Relaxed structures: Cs2CoSe2

In Cs2CoSe2, every Cs atom was replaced by K or Rb. Each began in the structure of Cs2CoSe2, and the atoms and the lattice relaxed within its symmetry.

Cs2CoSe2 (Ibam), spin-polarized, not the ground state, relaxed in PBEsol:
{"group": "Ibam", "cell": {"a": 7.343, "b": 14.133, "c": 6.422}, "sites": [["Co", "4a", 0, 0, 0.25], ["Cs", "8j", 0.1711, 0.353, 0], ["Se", "8j", 0.1662, 0.0919, 0]]}

K2CoSe2 (Ibam), spin-polarized, not the ground state, relaxed in PBEsol:
{"group": "Ibam", "cell": {"a": 6.892, "b": 13.039, "c": 6.088}, "sites": [["Co", "4a", 0, 0, 0.25], ["K", "8j", 0.1723, 0.3556, 0], ["Se", "8j", 0.185, 0.1017, 0]]}

Rb2CoSe2 (Ibam), spin-polarized, not the ground state, relaxed in PBEsol:
{"group": "Ibam", "cell": {"a": 7.139, "b": 13.533, "c": 6.207}, "sites": [["Co", "4a", 0, 0, 0.25], ["Rb", "8j", 0.1702, 0.3546, 0], ["Se", "8j", 0.1762, 0.0975, 0]]}

Rb2CoSe2 (Ibam), held on the lattice of Cs2CoSe2, spin-polarized, relaxed in PBEsol:
{"group": "Ibam", "cell": {"a": 7.338, "b": 14.128, "c": 6.435}, "sites": [["Co", "4a", 0, 0, 0.25], ["Rb", "8j", 0.1848, 0.3572, 0], ["Se", "8j", 0.168, 0.0933, 0]]}
